Ta5Te4 (I4/m)

This crystal was built from Nb5Te4 (I4/m) by replacing Nb by Ta.

The geometry is from PBEsol (our DFT code, 420 eV cutoff) under symmetry constraints. Values from the hybrid HSE06 (our DFT code), the machine-learned potential MACE-MPA-0 and r2SCAN (our DFT code) follow a separate relaxation.

Computing times, on virtual CPUs of a shared AMD EPYC server
Method | k-points | One run
PBEsol (our DFT code) | 9×9×9 | 77 s on 1 CPU
MS1 (VASP) | 9×9×9 | not given
r2SCAN (our DFT code) | 9×9×9 | 88 s on 1 CPU
HSE06 (our DFT code) | 9×9×9 | 52 s on 16 CPUs
HSE12s (our DFT code) | 9×9×9 | 69 s on 16 CPUs
MACE-MPA-0 | n/a | under 1 s on 1 CPU
One run is the wall time to compute the 9-atom cell from scratch, at fixed geometry with those k-points, plus any analysis of its bands, orbitals and charges, which differs between methods.

A machine-learned potential finds that this structure, once disturbed, distorts and gains at least 28 meV per atom. HSE06 tends to make a metal's bands too wide and its moments too large, so a GGA is often nearer to measurement. The density of states is a broadened average over interpolated bands, and can be 20% or more from the value at the Fermi level itself. A review of the runs doubts the volume per atom, density of states, bulk modulus, shear modulus and formation energy from r2SCAN (our DFT code), as this method may have relaxed the cell to another structure than the given one.

The crystal is tetragonal (I4/m). Its primitive cell in extended XYZ format, in Å:
9
Lattice="0 0 -3.6227 5.1126 -5.1126 -1.8113 -5.1126 -5.1126 1.8113" pbc="T T T"
Ta 0 0 0
Ta -1.235 -1.899 -1.811
Ta 1.235 -8.326 -1.811
Ta 3.214 -3.878 -3.623
Ta -3.214 -6.347 0
Te -2.137 -4.512 -1.811
Te 2.137 -5.713 -1.811
Te 0.601 -2.976 -3.623
Te -0.601 -7.25 0

Property | PBEsol | HSE06 | MACE-MPA-0 | r2SCAN
Formation energy (eV/atom) | −0.189 | −0.263 | −0.182 | −0.213
Volume per atom (Å³) | 21.04 | 21.33 | 21.96 | 23.59
Bulk modulus (GPa) | 102 | n/a | 22 | 59
Density of states within 0.4 eV of E_F (states/eV per atom) | 0.58 | 0.42 | n/a | 0.44
Shear modulus (GPa) | 42 | n/a | 25 | 28
Debye temperature from elasticity (K) | 221 | n/a | 170 | 186

It has no band gap in PBEsol, and the states at the Fermi level are mainly Ta d. It has none in HSE06 or HSE12s either.

At 0 K, PBEsol finds no imaginary vibration at the zone centre.